Relaxed structures: LiNiBr4

In LiNiBr4, every Ni atom was replaced by Cr, Mn or Co. Each began in the structure of LiNiBr4, and the atoms and the lattice relaxed within its symmetry.

LiNiBr4 (I-4), spin-polarized, relaxed in PBEsol (our DFT code):
{"group": "I-4", "cell": {"a": 5.785, "c": 10.247}, "sites": [["Br", "8g", 0.2111, 0.7455, 0.3774], ["Li", "2a", 0, 0, 0], ["Ni", "2c", 0, 0.5, 0.25]]}

LiNiBr4 (I-4), spin-polarized, relaxed in LDA (VASP):
{"group": "I-4", "cell": {"a": 5.508, "c": 9.951}, "sites": [["Br", "8g", 0.2166, 0.7645, 0.376], ["Li", "2a", 0, 0, 0], ["Ni", "2c", 0, 0.5, 0.25]]}

LiNiBr4 (I-4), spin-polarized, relaxed in AM05 (SIESTA):
{"group": "I-4", "cell": {"a": 5.948, "c": 10.371}, "sites": [["Br", "8g", 0.2048, 0.7422, 0.3764], ["Li", "2a", 0, 0, 0], ["Ni", "2c", 0, 0.5, 0.25]]}

LiCrBr4 (I-4), spin-polarized, relaxed in r2SCAN (our DFT code):
{"group": "I-4", "cell": {"a": 6.492, "c": 8.809}, "sites": [["Br", "8g", 0.2303, 0.2619, 0.1353], ["Cr", "2c", 0, 0.5, 0.25], ["Li", "2a", 0, 0, 0]]}

LiCrBr4 (I-4), spin-polarized, relaxed in AM05 (SIESTA):
{"group": "I-4", "cell": {"a": 6.54, "c": 8.566}, "sites": [["Br", "8g", 0.2296, 0.7358, 0.3622], ["Cr", "2c", 0, 0.5, 0.25], ["Li", "2a", 0, 0, 0]]}

LiMnBr4 (I-4), spin-polarized, relaxed in r2SCAN (our DFT code):
{"group": "I-4", "cell": {"a": 6.779, "c": 8.146}, "sites": [["Br", "8g", 0.2186, 0.2566, 0.1448], ["Li", "2a", 0, 0, 0], ["Mn", "2c", 0, 0.5, 0.25]]}

LiMnBr4 (I-4), spin-polarized, relaxed in HSE06 (our DFT code):
{"group": "I-4", "cell": {"a": 7.043, "c": 8.286}, "sites": [["Br", "8g", 0.1954, 0.2456, 0.1576], ["Li", "2a", 0, 0, 0], ["Mn", "2c", 0, 0.5, 0.25]]}

LiMnBr4 (I-4), spin-polarized, relaxed in AM05 (SIESTA):
{"group": "I-4", "cell": {"a": 6.792, "c": 7.992}, "sites": [["Br", "8g", 0.2267, 0.2676, 0.1449], ["Li", "2a", 0, 0, 0], ["Mn", "2c", 0, 0.5, 0.25]]}

LiCoBr4 (I-4), spin-polarized, relaxed in LDA (VASP):
{"group": "I-4", "cell": {"a": 5.47, "c": 10.236}, "sites": [["Br", "8g", 0.2233, 0.7642, 0.3731], ["Co", "2c", 0, 0.5, 0.25], ["Li", "2a", 0, 0, 0]]}

LiCoBr4 (I-4), spin-polarized, relaxed in r2SCAN (our DFT code):
{"group": "I-4", "cell": {"a": 5.859, "c": 10.868}, "sites": [["Br", "8g", 0.2191, 0.7346, 0.3751], ["Co", "2c", 0, 0.5, 0.25], ["Li", "2a", 0, 0, 0]]}

LiCoBr4 (I-4), spin-polarized, relaxed in HSE06 (our DFT code):
{"group": "I-4", "cell": {"a": 6.174, "c": 10.789}, "sites": [["Br", "8g", 0.2123, 0.2831, 0.1231], ["Co", "2c", 0, 0.5, 0.25], ["Li", "2a", 0, 0, 0]]}

LiCoBr4 (I-4), spin-polarized, relaxed in AM05 (SIESTA):
{"group": "I-4", "cell": {"a": 5.909, "c": 10.673}, "sites": [["Br", "8g", 0.2138, 0.742, 0.372], ["Co", "2c", 0, 0.5, 0.25], ["Li", "2a", 0, 0, 0]]}
